Crystal record: CaIn2Te4 (I-4)

CaIn2Te4 was modelled from CdIn2Te4 (I-4) by replacing Cd by Ca.

PBEsol: plane-wave DFT (VASP), gave the structure
HSE06: hybrid DFT (VASP), at the PBEsol geometry
SevenNet-l3i5+D3(BJ): machine-learned potential, relaxed for itself

Computing times, on virtual CPUs of a shared Intel Xeon server
Method | k-points | One run
PBEsol (VASP) | 6×6×6 | 2.4 min on 1 CPU
HSE06 (VASP) | 3×3×3 | 4.6 min on 4 CPUs
SevenNet-l3i5+D3(BJ) | n/a | under 1 s on 1 CPU
One run is the wall time to compute the 7-atom cell from scratch, at fixed geometry with those k-points, plus any analysis of its bands, orbitals and charges, which differs between methods.

The cell's proportions changed by 60% as it relaxed. Spin-orbit coupling is left out of the properties listed below, though the crystal holds Te.

The crystal is tetragonal (I-4). Its primitive cell in extended XYZ format, in Å:
7
Lattice="-3.6503 3.6503 4.5588 3.6503 -3.6503 4.5588 3.6503 3.6503 -4.5588" pbc="T T T"
Ca 0 0 0
In 0 0 4.559
In 3.65 0 2.279
Te 1.728 -1.585 6.059
Te 2.065 1.922 -1.5
Te 1.585 1.728 3.059
Te 1.922 5.236 1.5

Ca has 4 Te at 3.20 Å; In has 4 Te at 2.78 to 2.80 Å.

Property | Method and value
Band gap (eV) | PBEsol gives 1.05, HSE06 gives 1.73
Formation energy (eV/atom) | PBEsol gives −0.570, SevenNet-l3i5+D3(BJ) gives −0.587
Volume per atom (Å³) | PBEsol gives 34.71, SevenNet-l3i5+D3(BJ) gives 34.34
Mean static permittivity | PBEsol gives 15.7
Bulk modulus (GPa) | PBEsol gives 17
Harmonic-mean electron mass (m_e) | PBEsol gives 0.273
Harmonic-mean hole mass (m_e) | PBEsol gives 0.97

In PBEsol the gap is indirect; the valence edge is mainly Te p; the conduction edge is mainly Te p and In s.

At 0 K, PBEsol finds no imaginary vibration at the zone centre, though SevenNet-l3i5+D3(BJ) finds it unstable against strain.